Relaxed structures from a DFT study of Li on Mg's site in MgO (Fm-3m)

They can include metastable forms and reference structures, such as a clean host or a free molecule. Learned potentials proposed many of the starting structures, and made any amorphous part.

A periodic cell (LiMg38O39, charge -1), relaxed in r2SCAN:
78
Lattice="-6.306 4.204 6.306 -6.306 -6.306 4.204 6.306 4.204 6.306" pbc="T T T"
O -2.102 -2.108 2.097
Mg -2.072 -0.003 2.067
O 0.002 -0.002 2.15
Li -6.311 -6.295 4.212
Mg -4.23 -4.237 4.2
O -4.201 -2.102 4.199
Mg -2.105 -2.104 4.194
Mg -4.201 0.001 4.2
O -2.105 -0.001 4.202
Mg 0.001 -0.002 4.199
O -4.201 2.099 4.197
Mg -2.103 2.099 4.201
O 0.001 2.105 4.204
Mg 2.105 2.099 4.201
Mg -6.306 -4.237 6.273
O -4.203 -4.205 6.305
O -6.305 -2.103 6.305
Mg -4.2 -2.108 6.302
O -2.105 -2.104 6.296
Mg -6.306 -0.004 6.302
O -4.199 -0.006 6.301
Mg -2.104 -0.002 6.304
O 0 0.003 6.298
O -6.305 2.042 6.301
Mg -4.234 2.131 6.301
O -2.096 2.095 6.302
Mg 0.002 2.095 6.307
O 2.1 2.096 6.303
O -4.148 4.202 6.303
Mg -2.103 4.202 6.302
O -8.401 -2.106 8.399
Mg -6.304 -2.109 8.398
O -4.206 -2.105 8.399
Mg -2.069 -2.103 8.433
Mg -8.409 -0.004 8.403
O -6.306 -0.008 8.409
Mg -4.203 -0.002 8.402
O -2.104 0.001 8.403
Mg 0 -0.032 8.435
Mg -6.305 2.13 8.371
O -4.202 2.097 8.404
Mg -2.102 2.101 8.404
O 0.001 2.105 8.399
Mg 2.105 2.101 8.405
Mg -4.231 4.202 8.373
O -2.095 4.204 8.409
Mg 0.002 4.207 8.409
O 2.1 4.203 8.408
O -6.305 -2.104 10.506
Mg -4.201 -2.104 10.506
O -2.154 -2.103 10.506
O -8.401 0.003 10.505
Mg -6.303 0.003 10.5
O -4.205 0.003 10.503
Mg -2.071 -0.031 10.506
O 0.003 0.051 10.507
O -6.307 2.096 10.506
Mg -4.202 2.1 10.501
O -2.106 2.104 10.505
Mg 0 2.1 10.505
O -4.199 4.203 10.509
Mg -2.103 4.207 10.506
O 0.001 4.198 10.502
O -2.102 6.304 10.503
Mg 0.001 6.337 10.537
Mg -8.409 -0.001 12.607
O -6.306 -0.007 12.601
Mg -4.203 -0.001 12.607
O -2.103 -0.001 12.611
Mg -6.304 2.1 12.605
O -4.198 2.1 12.603
Mg -2.104 2.096 12.608
Mg -4.201 4.202 12.611
O -2.106 4.198 12.608
Mg -2.07 6.335 12.607
O -6.304 2.102 14.652
Mg -4.233 2.1 14.741
O -4.202 4.205 14.709

A periodic cell (LiMg38O39, charge +1), relaxed in r2SCAN:
78
Lattice="-6.306 4.204 6.306 -6.306 -6.306 4.204 6.306 4.204 6.306" pbc="T T T"
O -2.099 -2.066 2.065
Mg -2.029 0.041 2.147
O 0.023 -0.016 2.215
Mg -4.081 -4.258 4.201
O -4.257 -2.153 4.189
Mg -2.093 -2.087 4.198
Mg -4.194 0.023 4.201
O -2.118 0.001 4.214
Mg 0.008 0.007 4.231
O -4.204 2.1 4.209
Mg -2.117 2.12 4.22
O 0.004 2.12 4.226
Mg 2.109 2.117 4.216
O -4.235 -4.202 6.268
O -6.307 -2.153 6.255
Mg -4.205 -2.117 6.294
O -2.117 -2.103 6.285
Mg -6.288 -0.001 6.311
O -4.213 -0.023 6.293
Mg -2.12 0.006 6.295
O 0.005 0.017 6.298
O -6.3 2.046 6.312
Mg -4.207 2.107 6.308
O -2.1 2.099 6.308
Mg -0.017 2.089 6.314
O 2.158 2.156 6.321
Li -6.074 3.975 6.315
O -4.142 4.206 6.308
Mg -2.098 4.192 6.306
O -0.034 4.191 6.318
Mg -6.34 -4.277 6.354
O -8.406 -2.092 8.406
Mg -6.323 -2.111 8.399
Mg -2.031 -2.06 8.359
Mg -0.036 -0.072 8.364
Mg -8.392 -0.011 8.409
O -6.305 -0.02 8.403
Mg -4.218 0.004 8.382
O -2.131 0.029 8.386
Mg -6.296 2.134 8.396
O -4.201 2.102 8.417
Mg -2.114 2.12 8.386
Mg 2.105 2.103 8.408
Mg -4.229 4.208 8.397
O -2.103 4.224 8.422
Mg -0.018 4.23 8.411
O 2.141 4.21 8.364
O -4.167 -2.097 8.454
O -0.005 2.066 8.451
Mg -4.354 -2.086 10.513
O -1.568 -1.662 10.509
O -0.44 -0.536 10.509
O -8.383 0.018 10.498
Mg -6.323 0.018 10.503
O -4.242 -0.009 10.507
Mg -2.289 0.188 10.508
O -6.312 2.1 10.513
O -2.091 2.143 10.505
Mg -4.246 2.157 10.504
Mg -0.015 2.251 10.504
O -4.185 4.234 10.532
Mg -2.116 4.23 10.505
O 0.004 4.241 10.498
Mg 0.011 6.347 10.527
O -2.101 6.357 10.555
Mg -8.394 0.01 12.616
O -6.307 -0.012 12.6
Mg -4.219 0.013 12.636
O -2.129 0.028 12.632
Mg -6.295 2.089 12.585
O -4.193 2.11 12.589
Mg -2.112 2.107 12.633
Mg -4.207 4.197 12.621
O -2.101 4.181 12.62
Mg -2.041 6.194 12.619
O -6.284 2.086 14.601
Mg -4.23 2.097 14.726
O -4.236 4.206 14.75

A periodic cell (LiMg79O80, charge -1), relaxed in r2SCAN:
160
Lattice="-4.204 8.408 8.408 -8.408 8.408 -4.204 -4.204 -8.408 8.408" pbc="T T T"
O -4.204 4.204 -2.102
Mg -8.408 6.337 -2.135
O -6.304 6.304 -2.1
O -8.409 8.408 -2.045
Li -0.002 0.006 0.006
O -4.211 2.108 -0.001
Mg -2.07 2.071 0
Mg -8.409 4.208 -0.004
O -6.306 4.205 0
Mg -4.2 4.2 -0.002
Mg -10.506 6.309 -0.005
O -8.409 6.3 0.007
Mg -6.311 6.31 -0.006
Mg -8.408 8.408 -0.003
Mg -10.506 10.507 -0.005
Mg -6.306 0 2.102
O -4.211 0 2.107
Mg -2.071 0 2.069
O -10.508 2.104 2.1
Mg -8.414 2.098 2.107
O -6.306 2.103 2.102
Mg -4.199 2.098 2.097
O -2.104 2.104 2.104
Mg -10.514 4.199 2.105
O -8.407 4.203 2.102
Mg -6.306 4.204 2.102
O -4.204 4.203 2.102
O -10.51 6.306 2.103
Mg -8.408 6.304 2.102
O -6.306 6.305 2.102
Mg -10.51 8.408 2.1
O -8.41 8.408 2.102
Mg -6.306 8.408 2.102
O -10.51 10.509 2.103
Mg -8.408 10.512 2.102
Mg -10.514 12.617 2.106
O -2.102 -4.204 4.204
Mg -6.306 -2.104 4.204
O -4.205 -2.103 4.203
O -10.451 0 4.205
Mg -8.41 0 4.204
O -6.305 0 4.205
Mg -4.199 0 4.198
O -2.108 0 4.21
Mg -10.541 2.071 4.204
O -8.4 2.108 4.205
Mg -6.306 2.104 4.204
O -4.205 2.102 4.203
O -10.504 4.211 4.204
Mg -8.411 4.2 4.205
O -6.306 4.205 4.204
Mg -4.203 4.208 4.208
O -2.102 4.204 4.204
Mg -10.507 6.305 4.205
O -8.406 6.306 4.203
Mg -6.301 6.31 4.209
O -4.203 6.3 4.197
O -10.511 8.408 4.202
Mg -8.401 8.408 4.209
O -6.311 8.408 4.196
Mg -10.507 10.511 4.205
O -8.406 10.51 4.203
O -10.504 12.604 4.204
Mg -6.302 -4.209 6.31
O -4.204 -4.197 6.3
Mg -8.413 -2.099 6.302
O -6.305 -2.102 6.306
Mg -4.203 -2.104 6.303
Mg -10.543 0 6.274
O -8.402 0 6.312
Mg -6.308 0 6.306
O -4.205 0 6.307
Mg -12.612 2.071 6.274
O -10.508 2.104 6.308
Mg -8.413 2.098 6.302
O -6.305 2.101 6.306
Mg -4.203 2.103 6.303
O -12.612 4.211 6.312
Mg -10.513 4.199 6.302
O -8.408 4.204 6.306
Mg -6.302 4.209 6.31
O -4.204 4.196 6.3
Mg -12.613 6.305 6.308
O -10.511 6.307 6.306
Mg -8.403 6.309 6.31
O -6.308 6.304 6.304
Mg -4.204 6.338 6.339
O -12.61 8.408 6.305
Mg -10.508 8.408 6.306
O -8.414 8.408 6.3
Mg -6.272 8.408 6.338
Mg -12.613 10.511 6.308
O -10.511 10.509 6.306
Mg -8.403 10.506 6.31
O -12.612 12.604 6.312
Mg -10.513 12.617 6.302
O -4.204 -6.248 8.408
O -6.312 -4.197 8.408
Mg -4.204 -4.207 8.408
O -8.409 -2.103 8.409
Mg -6.308 -2.103 8.407
O -4.204 -2.1 8.408
O -10.505 0 8.415
Mg -8.414 0 8.403
O -6.305 0 8.41
Mg -4.204 0 8.408
O -12.613 2.108 8.415
Mg -10.515 2.098 8.402
O -8.409 2.102 8.409
Mg -6.308 2.103 8.407
O -4.204 2.1 8.408
Mg -12.613 4.2 8.404
O -10.51 4.203 8.408
Mg -8.404 4.208 8.407
O -6.312 4.196 8.408
Mg -4.204 4.206 8.408
O -4.204 6.246 8.408
O -12.611 6.306 8.409
Mg -10.51 6.304 8.408
O -8.415 6.3 8.407
Mg -6.273 6.337 8.408
O -14.707 8.408 8.402
Mg -12.617 8.408 8.414
O -10.511 8.408 8.406
Mg -8.405 8.408 8.408
O -6.364 8.408 8.407
O -12.611 10.51 8.409
Mg -10.51 10.512 8.408
Mg -6.302 -4.209 10.507
Mg -8.408 -2.104 10.51
O -6.305 -2.102 10.509
O -8.406 0 10.509
Mg -6.306 0 10.512
O -10.51 2.103 10.51
Mg -8.408 2.104 10.51
O -6.306 2.101 10.509
O -12.612 4.205 10.51
Mg -10.51 4.204 10.51
O -8.408 4.205 10.51
Mg -6.302 4.209 10.506
O -14.712 6.304 10.508
Mg -12.618 6.31 10.515
O -10.51 6.305 10.51
Mg -8.402 6.31 10.505
O -6.308 6.304 10.512
Mg -14.746 8.408 10.544
O -12.605 8.408 10.505
Mg -6.31 -2.098 12.617
Mg -8.408 0 12.614
Mg -10.505 2.098 12.617
O -8.407 2.108 12.605
Mg -6.31 2.098 12.617
Mg -12.616 4.208 12.613
O -10.51 4.203 12.612
Mg -8.407 4.2 12.616
Mg -14.746 6.338 12.612
O -12.605 6.3 12.613
O -8.407 0 14.655
O -10.512 2.104 14.712
Mg -8.408 2.07 14.746

A periodic cell (LiMg38O39, charge -1), relaxed in HSE06:
78
Lattice="-6.306 4.204 6.306 -6.306 -6.306 4.204 6.306 4.204 6.306" pbc="T T T"
O -2.102 -2.108 2.097
Mg -2.072 -0.003 2.067
O 0.002 -0.002 2.15
Li -6.311 -6.295 4.212
Mg -4.23 -4.237 4.2
O -4.201 -2.102 4.199
Mg -2.105 -2.104 4.194
Mg -4.201 0.001 4.2
O -2.105 -0.001 4.202
Mg 0.001 -0.002 4.199
O -4.201 2.099 4.197
Mg -2.103 2.099 4.201
O 0.001 2.105 4.204
Mg 2.105 2.099 4.201
Mg -6.306 -4.237 6.273
O -4.203 -4.205 6.305
O -6.305 -2.103 6.305
Mg -4.2 -2.108 6.302
O -2.105 -2.104 6.296
Mg -6.306 -0.004 6.302
O -4.199 -0.006 6.301
Mg -2.104 -0.002 6.304
O 0 0.003 6.298
O -6.305 2.042 6.301
Mg -4.234 2.131 6.301
O -2.096 2.095 6.302
Mg 0.002 2.095 6.307
O 2.1 2.096 6.303
O -4.148 4.202 6.303
Mg -2.103 4.202 6.302
O -8.401 -2.106 8.399
Mg -6.304 -2.109 8.398
O -4.206 -2.105 8.399
Mg -2.069 -2.103 8.433
Mg -8.409 -0.004 8.403
O -6.306 -0.008 8.409
Mg -4.203 -0.002 8.402
O -2.104 0.001 8.403
Mg 0 -0.032 8.435
Mg -6.305 2.13 8.371
O -4.202 2.097 8.404
Mg -2.102 2.101 8.404
O 0.001 2.105 8.399
Mg 2.105 2.101 8.405
Mg -4.231 4.202 8.373
O -2.095 4.204 8.409
Mg 0.002 4.207 8.409
O 2.1 4.203 8.408
O -6.305 -2.104 10.506
Mg -4.201 -2.104 10.506
O -2.154 -2.103 10.506
O -8.401 0.003 10.505
Mg -6.303 0.003 10.5
O -4.205 0.003 10.503
Mg -2.071 -0.031 10.506
O 0.003 0.051 10.507
O -6.307 2.096 10.506
Mg -4.202 2.1 10.501
O -2.106 2.104 10.505
Mg 0 2.1 10.505
O -4.199 4.203 10.509
Mg -2.103 4.207 10.506
O 0.001 4.198 10.502
O -2.102 6.304 10.503
Mg 0.001 6.337 10.537
Mg -8.409 -0.001 12.607
O -6.306 -0.007 12.601
Mg -4.203 -0.001 12.607
O -2.103 -0.001 12.611
Mg -6.304 2.1 12.605
O -4.198 2.1 12.603
Mg -2.104 2.096 12.608
Mg -4.201 4.202 12.611
O -2.106 4.198 12.608
Mg -2.07 6.335 12.607
O -6.304 2.102 14.652
Mg -4.233 2.1 14.741
O -4.202 4.205 14.709

A periodic cell (LiMg38O39, net moment 1 μB), relaxed in HSE06:
78
Lattice="-6.306 4.204 6.306 -6.306 -6.306 4.204 6.306 4.204 6.306" pbc="T T T"
O -2.101 -2.101 2.091
Mg -2.072 -0.003 2.136
O -0.009 -0.002 2.135
Mg -4.223 -4.227 4.198
O -4.203 -2.098 4.192
Mg -2.104 -2.109 4.198
Mg -4.206 0.003 4.209
O -2.107 -0.003 4.208
Mg 0.004 0 4.206
O -4.203 2.097 4.198
Mg -2.103 2.104 4.205
O 0.003 2.106 4.206
Mg 2.105 2.099 4.195
Mg -6.304 -4.235 6.275
O -4.203 -4.203 6.302
O -6.302 -2.105 6.305
Mg -4.205 -2.109 6.291
O -2.107 -2.103 6.292
Mg -6.302 -0.01 6.303
O -4.203 -0.007 6.308
Mg -2.104 0.003 6.302
O 0.004 0.002 6.301
O -6.316 2.061 6.301
Mg -4.224 2.122 6.302
O -2.104 2.094 6.305
Mg -0.018 2.087 6.306
O 2.116 2.122 6.301
Mg 1.985 4.201 6.301
O -8.41 -2.108 8.397
Mg -6.324 -2.11 8.39
O -4.189 -2.104 8.426
Mg -2.072 -2.103 8.363
Mg -8.409 -0.009 8.407
O -6.303 -0.01 8.409
Mg -4.2 0.002 8.402
O -2.101 -0.005 8.409
Mg 0.002 -0.029 8.431
Mg -6.305 2.127 8.374
O -4.203 2.099 8.406
Mg -2.103 2.106 8.399
O 0.003 2.108 8.397
Mg 2.105 2.096 8.404
Mg -4.223 4.204 8.382
O -2.103 4.206 8.409
Mg -0.018 4.208 8.415
O 2.117 4.202 8.38
Li -12.417 -2.097 10.51
O -10.459 -2.104 10.505
Mg -8.416 -2.104 10.505
O -6.33 -2.104 10.505
O -2.114 -2.104 10.505
O -8.41 0.004 10.501
Mg -6.324 0.01 10.499
O -4.189 -0.026 10.505
Mg -2.071 0.037 10.505
O -0.008 0.036 10.505
O -6.301 2.095 10.504
Mg -4.205 2.11 10.5
O -2.107 2.109 10.506
Mg 0.005 2.107 10.503
O -4.202 4.209 10.51
Mg -2.104 4.203 10.5
O 0.004 4.203 10.5
O -2.102 6.31 10.508
Mg 0.001 6.334 10.532
Mg -8.409 -0.006 12.6
O -6.303 -0.008 12.599
Mg -4.201 -0.001 12.611
O -2.101 -0.008 12.604
Mg -6.302 2.098 12.599
O -4.202 2.093 12.601
Mg -2.104 2.098 12.612
Mg -4.206 4.192 12.612
O -2.107 4.192 12.606
Mg -2.073 6.264 12.606
O -6.316 2.101 14.669
Mg -4.224 2.099 14.73
O -4.203 4.203 14.706

A periodic cell (LiMg38O39, charge +1), relaxed in HSE06:
78
Lattice="-6.306 4.204 6.306 -6.306 -6.306 4.204 6.306 4.204 6.306" pbc="T T T"
O -2.097 -2.066 2.063
Mg -2.026 0.043 2.153
O 0.025 -0.016 2.224
Mg -4.071 -4.257 4.2
O -4.255 -2.153 4.189
Mg -2.091 -2.086 4.197
Mg -4.196 0.023 4.2
O -2.121 0.001 4.216
Mg 0.009 0.007 4.232
O -4.205 2.101 4.211
Mg -2.118 2.122 4.22
O 0.006 2.122 4.228
Mg 2.112 2.12 4.219
O -4.236 -4.202 6.266
O -6.308 -2.153 6.254
Mg -4.209 -2.12 6.291
O -2.119 -2.104 6.283
Mg -6.284 0 6.312
O -4.212 -0.023 6.292
Mg -2.12 0.007 6.294
O 0.007 0.017 6.297
O -6.302 2.046 6.312
Mg -4.209 2.107 6.308
O -2.101 2.101 6.306
Mg -0.019 2.088 6.315
O 2.157 2.156 6.321
Li -6.07 3.974 6.315
Mg -2.101 4.191 6.307
O -0.035 4.191 6.318
Mg -6.342 -4.279 6.36
O -8.404 -2.091 8.408
Mg -6.322 -2.111 8.398
Mg -2.028 -2.057 8.353
Mg -0.04 -0.073 8.358
Mg -8.392 -0.013 8.409
O -6.306 -0.021 8.402
Mg -4.219 0.002 8.382
O -2.134 0.03 8.38
Mg -6.297 2.135 8.397
O -4.202 2.103 8.416
Mg -2.113 2.119 8.385
Mg 2.105 2.103 8.409
Mg -4.229 4.21 8.398
O -2.101 4.225 8.422
Mg -0.018 4.231 8.411
O 2.142 4.21 8.364
O -4.166 -2.098 8.456
O -0.006 2.067 8.452
O -10.451 -2.1 10.512
Mg -4.363 -2.088 10.514
O -1.542 -1.637 10.51
O -0.464 -0.558 10.509
O -8.382 0.018 10.498
Mg -6.322 0.019 10.502
O -4.239 -0.011 10.507
Mg -2.291 0.19 10.508
O -6.31 2.099 10.515
O -2.09 2.141 10.505
Mg -4.245 2.158 10.504
Mg -0.013 2.26 10.504
O -4.186 4.234 10.534
Mg -2.12 4.229 10.504
O 0.001 4.241 10.498
Mg 0.01 6.349 10.527
O -2.099 6.358 10.556
Mg -8.394 0.01 12.617
O -6.309 -0.014 12.598
Mg -4.219 0.012 12.636
O -2.131 0.028 12.639
Mg -6.295 2.087 12.584
O -4.193 2.11 12.587
Mg -2.112 2.105 12.634
Mg -4.205 4.196 12.622
O -2.098 4.18 12.621
Mg -2.042 6.183 12.619
O -6.283 2.087 14.592
Mg -4.231 2.098 14.725
O -4.237 4.205 14.751

A periodic cell (LiMg38O39, charge +1), relaxed in DD-RSH-CAM:
78
Lattice="-6.306 4.204 6.306 -6.306 -6.306 4.204 6.306 4.204 6.306" pbc="T T T"
O -2.093 -2.067 2.062
Mg -2.022 0.046 2.161
O 0.025 -0.014 2.236
Mg -4.053 -4.257 4.197
O -4.253 -2.152 4.187
Mg -2.088 -2.084 4.197
Mg -4.196 0.026 4.2
O -2.124 0.002 4.218
Mg 0.01 0.008 4.234
O -4.207 2.102 4.212
Mg -2.12 2.125 4.221
O 0.006 2.123 4.231
Mg 2.115 2.122 4.225
O -4.235 -4.203 6.263
O -6.308 -2.151 6.253
Mg -4.212 -2.123 6.286
O -2.12 -2.106 6.28
Mg -6.279 0 6.314
O -4.212 -0.023 6.292
Mg -2.124 0.007 6.293
O 0.007 0.018 6.294
O -6.302 2.041 6.313
Mg -4.209 2.109 6.31
O -2.102 2.101 6.306
Mg -0.022 2.086 6.316
O 2.155 2.154 6.323
Li -6.074 3.979 6.315
Mg -2.1 4.188 6.308
O -0.038 4.19 6.319
Mg -6.345 -4.281 6.368
Mg -2.026 -2.054 8.345
Mg -0.044 -0.076 8.35
O -8.4 -2.092 8.408
Mg -6.321 -2.113 8.398
Mg -8.389 -0.018 8.409
O -6.307 -0.024 8.402
Mg -4.219 -0.002 8.382
O -2.136 0.029 8.373
Mg -6.297 2.138 8.398
O -4.204 2.106 8.416
Mg -2.113 2.117 8.384
Mg 2.104 2.104 8.409
Mg -4.228 4.214 8.398
O -2.097 4.226 8.424
Mg -0.019 4.234 8.411
O 2.14 4.213 8.364
O -4.169 -2.1 8.457
O -0.008 2.069 8.453
O -10.446 -2.099 10.511
Mg -4.377 -2.09 10.516
O -1.536 -1.62 10.51
O -0.482 -0.565 10.508
O -8.378 0.019 10.497
Mg -6.32 0.021 10.501
O -4.236 -0.011 10.506
Mg -2.291 0.19 10.508
O -6.309 2.098 10.518
O -2.09 2.139 10.503
Mg -4.246 2.159 10.503
Mg -0.011 2.272 10.503
O -4.184 4.233 10.537
Mg -2.122 4.226 10.502
O 0.001 4.241 10.497
Mg 0.008 6.35 10.527
O -2.097 6.358 10.557
Mg -8.393 0.01 12.617
O -6.311 -0.015 12.595
Mg -4.218 0.011 12.635
O -2.132 0.028 12.647
Mg -6.293 2.085 12.583
O -4.192 2.11 12.585
Mg -2.11 2.103 12.633
Mg -4.205 4.193 12.621
O -2.097 4.178 12.622
Mg -2.043 6.166 12.62
O -6.285 2.087 14.579
Mg -4.232 2.099 14.724
O -4.237 4.201 14.751

A periodic cell (LiMg38O39, charge -1), relaxed in DD-RSH-CAM:
78
Lattice="-6.306 4.204 6.306 -6.306 -6.306 4.204 6.306 4.204 6.306" pbc="T T T"
O -2.104 -2.103 2.099
Mg -2.072 0 2.069
O -0.001 0 2.16
Li -6.31 -6.297 4.211
Mg -4.237 -4.235 4.198
O -4.193 -2.098 4.196
Mg -2.099 -2.104 4.197
Mg -4.202 0.003 4.201
O -2.107 0 4.205
Mg 0.002 0 4.199
O -4.202 2.101 4.2
Mg -2.101 2.101 4.199
O 0.001 2.107 4.204
Mg 2.102 2.1 4.199
Mg -6.303 -4.234 6.27
O -4.198 -4.206 6.301
O -6.306 -2.098 6.305
Mg -4.202 -2.108 6.3
O -2.108 -2.106 6.298
Mg -6.304 -0.002 6.302
O -4.195 -0.007 6.304
Mg -2.1 -0.003 6.305
O 0.003 0.001 6.295
O -6.306 2.034 6.304
Mg -4.236 2.131 6.303
O -2.098 2.094 6.302
Mg 0 2.094 6.305
O 2.098 2.094 6.301
O 0.002 4.201 6.301
O 4.14 4.202 6.303
O -8.405 -2.103 8.397
Mg -6.307 -2.108 8.398
O -4.208 -2.105 8.397
Mg -2.071 -2.105 8.435
Mg -8.404 0 8.403
O -6.303 -0.007 8.41
Mg -4.201 -0.002 8.404
O -2.101 -0.002 8.403
Mg 0.003 -0.035 8.433
Mg -6.305 2.132 8.373
O -4.201 2.1 8.404
Mg -2.1 2.099 8.403
O 0.001 2.104 8.396
Mg 2.102 2.099 8.403
Mg -4.236 4.203 8.373
O -2.099 4.202 8.409
Mg -0.001 4.206 8.409
O 2.098 4.202 8.409
O -10.441 -2.103 10.505
Mg -8.403 -2.104 10.505
Mg -4.205 -2.104 10.505
O -8.407 0.003 10.504
Mg -6.309 0.003 10.501
O -4.211 0.004 10.506
Mg -2.074 -0.033 10.504
O -0.003 0.061 10.504
O -6.301 2.097 10.511
Mg -4.198 2.101 10.502
O -2.104 2.103 10.503
Mg 0.004 2.1 10.504
O -4.196 4.204 10.51
Mg -2.101 4.204 10.506
O 0.002 4.197 10.501
O -2.103 6.303 10.505
Mg 0 6.336 10.539
Mg -8.403 -0.002 12.607
O -6.302 -0.009 12.603
Mg -4.202 -0.002 12.609
O -2.102 -0.001 12.608
Mg -6.306 2.099 12.607
O -4.198 2.098 12.602
Mg -2.103 2.097 12.606
Mg -4.2 4.201 12.611
O -2.106 4.196 12.609
Mg -2.07 6.334 12.609
O -6.307 2.099 14.644
Mg -4.237 2.1 14.741
O -4.198 4.202 14.709

A periodic cell (LiMg38O39, net moment 1 μB), relaxed in DD-RSH-CAM:
78
Lattice="-6.306 4.204 6.306 -6.306 -6.306 4.204 6.306 4.204 6.306" pbc="T T T"
O -2.102 -2.094 2.093
O -0.011 0 2.144
Mg -2.071 0.003 2.171
Mg -4.222 -4.223 4.198
O -4.201 -2.094 4.19
Mg -2.105 -2.109 4.205
Mg -4.21 0.003 4.211
O -2.108 0.002 4.208
Mg 0.009 0.002 4.207
O -4.204 2.096 4.196
Mg -2.105 2.111 4.206
O 0.001 2.109 4.207
Mg 2.104 2.1 4.2
Mg -6.306 -4.235 6.27
O -4.204 -4.202 6.304
O -6.303 -2.104 6.303
Mg -4.209 -2.11 6.289
O -2.108 -2.108 6.291
Mg -6.297 -0.01 6.305
O -4.2 -0.012 6.309
Mg -2.105 0.003 6.295
O 0.003 0 6.3
O -6.317 2.051 6.303
Mg -4.223 2.118 6.302
O -2.102 2.091 6.303
Mg -0.021 2.08 6.306
O 2.12 2.131 6.303
Mg -2.07 -2.108 8.329
O -8.408 -2.106 8.393
Mg -6.327 -2.109 8.383
O -4.186 -2.107 8.434
Mg -8.411 -0.009 8.413
O -6.305 -0.011 8.412
Mg -4.202 -0.003 8.402
O -2.102 -0.012 8.406
Mg 0 -0.033 8.432
Mg -6.306 2.131 8.373
O -4.204 2.097 8.407
Mg -2.104 2.107 8.392
O 0.001 2.108 8.394
Mg 2.104 2.101 8.403
Mg -4.222 4.203 8.386
O -2.102 4.204 8.412
Mg -0.022 4.207 8.423
O 2.12 4.204 8.371
Li -12.375 -2.098 10.509
O -10.441 -2.104 10.505
Mg -8.415 -2.104 10.505
O -6.341 -2.104 10.505
Mg -4.371 -2.104 10.505
O -2.096 -2.103 10.505
O -8.408 0.007 10.503
Mg -6.328 0.018 10.499
O -4.186 -0.034 10.502
O -0.01 0.045 10.503
Mg -2.07 0.072 10.5
O -6.303 2.098 10.505
Mg -4.21 2.112 10.499
O -2.108 2.109 10.501
Mg 0.009 2.108 10.5
O -4.2 4.211 10.515
Mg -2.105 4.196 10.5
O 0.003 4.201 10.503
O -2.102 6.308 10.515
Mg 0 6.334 10.537
Mg -8.41 -0.013 12.6
O -6.305 -0.011 12.598
Mg -4.202 -0.002 12.606
O -2.102 -0.006 12.597
Mg -6.297 2.096 12.598
O -4.2 2.091 12.597
Mg -2.105 2.106 12.612
Mg -4.21 4.19 12.612
O -2.108 4.192 12.611
Mg -2.07 6.23 12.612
O -6.317 2.098 14.66
Mg -4.222 2.099 14.726
O -4.204 4.205 14.705
